Relaxed structures: Mg3N2

Films of Mg3N2 were cut with (001) or (100) faces. Each has the bulk's composition, and bare surfaces. The in-plane lattice was held at the bulk's, and all atoms relaxed.

Mg3N2 (C2/m), relaxed in r2SCAN:
{"group": "C2/m", "cell": {"a": 13.245, "b": 3.284, "c": 8.076, "beta": 100.74}, "sites": [["Mg", "2a", 0, 0, 0], ["Mg", "4i", 0.0353, 0, 0.6647], ["Mg", "4i", 0.1229, 0.5, 0.2812], ["Mg", "4i", 0.1723, 0.5, 0.9694], ["Mg", "4i", 0.2099, 0.5, 0.6218], ["N", "4i", 0.0323, 0.5, 0.818], ["N", "4i", 0.1358, 0, 0.4873], ["N", "4i", 0.1896, 0, 0.1371]]}

The (001) surface of Mg3N2 (C2/m), 10.6 Å film, relaxed in r2SCAN:
20
Lattice="3.2838 0 0 -1.6419 6.6226 0 0 0 23.1345" pbc="T T F"
Mg 0 6.44 6.671
N 0 4.479 6.938
Mg 0 2.621 7.67
N 0 0.536 7.764
Mg 1.642 4.75 7.938
Mg 1.642 0.675 9.247
N 1.642 3.02 9.312
Mg 0 2.574 10.352
N 0 0.414 11.013
Mg 1.642 4.61 10.966
N 0 4.062 12.121
Mg 0 6.488 12.169
Mg 0 1.902 12.782
N 1.642 1.456 13.822
Mg 1.642 3.801 13.888
Mg 0 6.348 15.196
N 0 3.94 15.37
Mg 0 1.855 15.465
N 1.642 6.62 16.197
Mg 1.642 4.659 16.464

The (001) surface of Mg3N2 (C2/m), 10.6 Å film, relaxed in PBEsol:
20
Lattice="3.2819 0 0 -1.641 6.6527 0 0 0 23.1345" pbc="T T F"
Mg 0 6.467 6.662
N 0 4.498 6.929
Mg 0 2.626 7.659
N 0 0.535 7.759
Mg 1.641 4.772 7.953
Mg 1.641 0.656 9.255
N 1.641 3.033 9.301
Mg 0 2.577 10.347
N 0 0.412 11.006
Mg 1.641 4.636 10.954
N 0 4.084 12.129
Mg 0 6.513 12.181
Mg 0 1.919 12.787
N 1.641 1.463 13.834
Mg 1.641 3.84 13.879
Mg 0 6.377 15.181
N 0 3.961 15.375
Mg 0 1.87 15.475
N 1.641 6.651 16.205
Mg 1.641 4.682 16.473

The (100) surface of Mg3N2 (C2/m), 15.3 Å film, relaxed in r2SCAN:
35
Lattice="3.2838 0 0 0 8.076 0 0 0 27.0112" pbc="T T F"
Mg 1.642 1.357 6.513
N 0 0.239 6.609
Mg 1.642 6.81 6.858
N 0 5.317 7.384
Mg 1.642 4.162 7.522
Mg 0 0.744 8.611
N 1.642 2.402 8.701
Mg 0 6.221 9.218
N 1.642 7.518 9.526
Mg 0 3.291 9.703
Mg 1.642 1.09 10.823
N 0 4.973 11.028
Mg 1.642 6.288 11.26
N 0 2.016 11.744
Mg 1.642 3.659 11.893
Mg 0 0.327 13.069
N 1.642 7.162 13.093
Mg 0 5.615 13.506
Mg 0 2.827 13.943
N 1.642 4.068 13.918
Mg 1.642 7.57 15.119
N 0 1.137 15.268
Mg 1.642 4.942 15.751
N 0 6.256 15.984
Mg 1.642 2.064 16.188
Mg 0 7.939 17.308
N 1.642 3.712 17.486
Mg 0 5.009 17.794
N 1.642 0.751 18.311
Mg 0 2.409 18.4
Mg 1.642 7.068 19.489
N 0 5.912 19.628
Mg 1.642 4.42 20.153
N 0 2.915 20.402
Mg 1.642 1.797 20.499

The (100) surface of Mg3N2 (C2/m), 15.3 Å film, relaxed in PBEsol:
35
Lattice="3.2819 0 0 0 8.089 0 0 0 27.0112" pbc="T T F"
Mg 1.641 1.37 6.494
N 0 0.234 6.58
Mg 1.641 6.824 6.821
N 0 5.334 7.342
Mg 1.641 4.167 7.494
Mg 0 0.736 8.591
N 1.641 2.399 8.675
Mg 0 6.22 9.193
N 1.641 7.531 9.51
Mg 0 3.293 9.686
Mg 1.641 1.091 10.81
N 0 4.977 11.013
Mg 1.641 6.302 11.251
N 0 2.026 11.74
Mg 1.641 3.667 11.885
Mg 0 0.327 13.062
N 1.641 7.165 13.095
Mg 0 5.624 13.506
Mg 0 2.831 13.95
N 1.641 4.083 13.916
Mg 1.641 7.58 15.126
N 0 1.133 15.271
Mg 1.641 4.945 15.76
N 0 6.271 15.998
Mg 1.641 2.067 16.201
Mg 0 7.955 17.325
N 1.641 3.717 17.501
Mg 0 5.028 17.819
N 1.641 0.76 18.337
Mg 0 2.423 18.42
Mg 1.641 7.08 19.517
N 0 5.914 19.669
Mg 1.641 4.424 20.19
N 0 2.925 20.431
Mg 1.641 1.789 20.517
